Relaxed structures: Cd5SSe4

One point defect at a time was put into Cd5SSe4: Cd vacancy (next to 1 S and 3 Se); Se interstitial; Cu interstitial. The perfect cell has 30 atoms. Its lattice was held, and the atoms relaxed.

A neutral Cd vacancy (next to 1 S and 3 Se) in Cd5SSe4 (I-4), 30-atom cell, spin-polarized, relaxed in r2SCAN:
29
Lattice="-9.6145 0 0 0 -9.6145 0 -4.8072 4.8072 9.1225" pbc="T T T"
Se -1.918 -3.854 0.016
Se -5.765 -1.951 0.008
Se -3.983 -7.622 0.079
Se -7.57 -5.852 0.062
Cd -1.947 -8.645 1.416
Cd -9.542 -4.842 1.505
Cd -7.727 -0.878 1.484
Cd -3.893 -2.992 1.632
Se -6.713 1.081 2.929
Se -10.584 -6.753 3.043
S -4.835 -4.866 3.003
Se -8.633 -2.852 3.047
Se -2.873 -0.956 3.038
Cd -2.991 -5.728 4.458
Cd -6.614 -3.9 4.467
Cd -4.87 0.05 4.499
Cd -10.553 -1.874 4.624
Cd -8.633 1.851 4.565
Se -7.676 -5.764 6.078
Se -11.561 -3.862 6.077
Se -5.787 -1.918 6.084
S -9.592 0.006 6.078
Se -3.82 1.918 6.094
Cd -9.592 -4.77 7.646
Cd -7.78 -0.982 7.61
Cd -11.48 0.874 7.596
Cd -5.735 2.925 7.649
Cd -13.474 -2.9 7.669
S -4.831 -4.794 9.116

A neutral Cd vacancy (next to 1 S and 3 Se) in Cd5SSe4 (I-4), 30-atom cell, spin-polarized, relaxed in PBEsol (doubtful):
29
Lattice="-9.5316 0 0 0 -9.5316 0 -4.7658 4.7658 9.0448" pbc="T T T"
Se -1.911 -3.826 0.009
Se -5.728 -1.935 0.003
Se -3.991 -7.542 0.122
Se -7.434 -5.832 0.119
Cd -1.937 -8.565 1.382
Cd -9.444 -4.817 1.45
Cd -7.651 -0.844 1.501
Cd -3.869 -2.969 1.618
Se -6.628 1.137 2.864
Se -10.488 -6.696 3.012
S -4.798 -4.845 2.964
Se -8.561 -2.837 3.007
Se -2.855 -0.944 3.008
Cd -2.963 -5.67 4.421
Cd -6.553 -3.867 4.424
Cd -4.86 0.05 4.447
Cd -8.543 1.808 4.514
Cd -10.461 -1.862 4.579
Se -7.615 -5.721 6.021
Se -11.463 -3.824 6.036
Se -5.739 -1.903 6.031
S -9.517 0 6.028
Se -3.79 1.897 6.034
Cd -11.407 0.835 7.546
Cd -9.494 -4.715 7.594
Cd -13.353 -2.831 7.629
Cd -7.725 -1.003 7.552
Cd -5.682 2.906 7.585
S -4.781 -4.746 9.038

A neutral Se interstitial in Cd5SSe4 (I-4), 30-atom cell, relaxed in r2SCAN:
31
Lattice="-9.6145 0 0 0 -9.6145 0 -4.8072 4.8072 9.1225" pbc="T T T"
Se -3.75 -7.673 0.018
Se -2.054 -3.794 0.038
Se -7.521 -5.729 0.105
Se -5.784 -1.88 0.057
S -9.547 -0.063 0.133
Cd -9.67 -4.869 1.37
Cd -1.806 -8.656 1.509
Cd -5.579 -6.655 1.618
Cd -3.914 -2.832 1.64
Cd -7.677 -0.965 1.649
Se -10.525 -6.722 3.045
Se -8.768 -2.954 2.982
S -4.72 -4.771 3.074
Se -2.849 -0.907 3.08
Se -6.69 1.058 3.05
Cd -6.802 -4.202 4.356
Cd -2.802 -5.617 4.508
Cd -10.516 -1.812 4.633
Cd -4.683 0.203 4.581
Cd -8.668 1.838 4.622
Se -6.754 -1.796 5.365
Se -7.639 -5.887 6.148
Se -11.378 -3.817 6.112
S -9.791 0.123 6.096
Se -3.805 2.183 6.106
Se -4.99 -1.238 6.908
Cd -7.966 -0.827 7.596
Cd -11.596 1.039 7.607
Cd -9.508 -4.827 7.652
Cd -5.703 2.922 7.76
Cd -13.156 -3.156 7.894

A neutral Se interstitial in Cd5SSe4 (I-4), 30-atom cell, relaxed in PBEsol:
31
Lattice="-9.5316 0 0 0 -9.5316 0 -4.7658 4.7658 9.0448" pbc="T T T"
Se -3.725 -7.611 0.014
Se -7.484 -5.677 0.077
Se -2.031 -3.76 0.055
Se -5.737 -1.87 0.055
S -9.473 -0.068 0.136
Cd -9.578 -4.812 1.383
Cd -1.796 -8.577 1.497
Cd -5.552 -6.588 1.581
Cd -3.88 -2.801 1.632
Cd -7.614 -0.95 1.628
Se -10.429 -6.665 3.025
S -4.678 -4.737 3.033
Se -8.668 -2.92 2.982
Se -6.634 1.056 3.014
Se -2.812 -0.9 3.062
Cd -6.712 -4.173 4.344
Cd -2.788 -5.582 4.464
Cd -4.654 0.181 4.534
Cd -10.412 -1.79 4.608
Cd -8.587 1.82 4.586
Se -6.695 -1.754 5.26
Se -3.781 2.147 6.048
Se -7.574 -5.838 6.108
Se -11.297 -3.786 6.051
S -9.676 0.115 6.06
Se -4.968 -1.194 6.892
Cd -7.854 -0.836 7.533
Cd -11.487 1.029 7.526
Cd -9.443 -4.786 7.583
Cd -5.651 2.889 7.701
Cd -13.074 -3.138 7.807

A neutral Cu interstitial in Cd5SSe4 (I-4), 30-atom cell, relaxed in r2SCAN:
{"group": "I-4", "cell": {"a": 9.614, "c": 18.245}, "sites": [["Cd", "2b", 0, 0, 0.5], ["Cd", "4e", 0, 0, 0.1734], ["Cd", "8g", 0.0963, 0.6941, 0.33], ["Cd", "8g", 0.0983, 0.6954, 0.663], ["Cd", "8g", 0.0995, 0.6882, 0.9969], ["Cu", "2a", 0, 0, 0], ["S", "2c", 0, 0.5, 0.25], ["S", "4f", 0, 0.5, 0.5841], ["Se", "8g", 0.0977, 0.1965, 0.0819], ["Se", "8g", 0.0988, 0.2018, 0.4164], ["Se", "8g", 0.1019, 0.2051, 0.7483]]}

A neutral Cu interstitial in Cd5SSe4 (I-4), 30-atom cell, relaxed in PBEsol:
{"group": "I-4", "cell": {"a": 9.532, "c": 18.09}, "sites": [["Cd", "2b", 0, 0, 0.5], ["Cd", "4e", 0, 0, 0.1724], ["Cd", "8g", 0.0953, 0.695, 0.3296], ["Cd", "8g", 0.098, 0.6952, 0.6628], ["Cd", "8g", 0.0985, 0.6892, 0.9969], ["Cu", "2a", 0, 0, 0], ["S", "2c", 0, 0.5, 0.25], ["S", "4f", 0, 0.5, 0.584], ["Se", "8g", 0.0984, 0.1974, 0.0822], ["Se", "8g", 0.0994, 0.2019, 0.4166], ["Se", "8g", 0.1014, 0.2051, 0.7486]]}
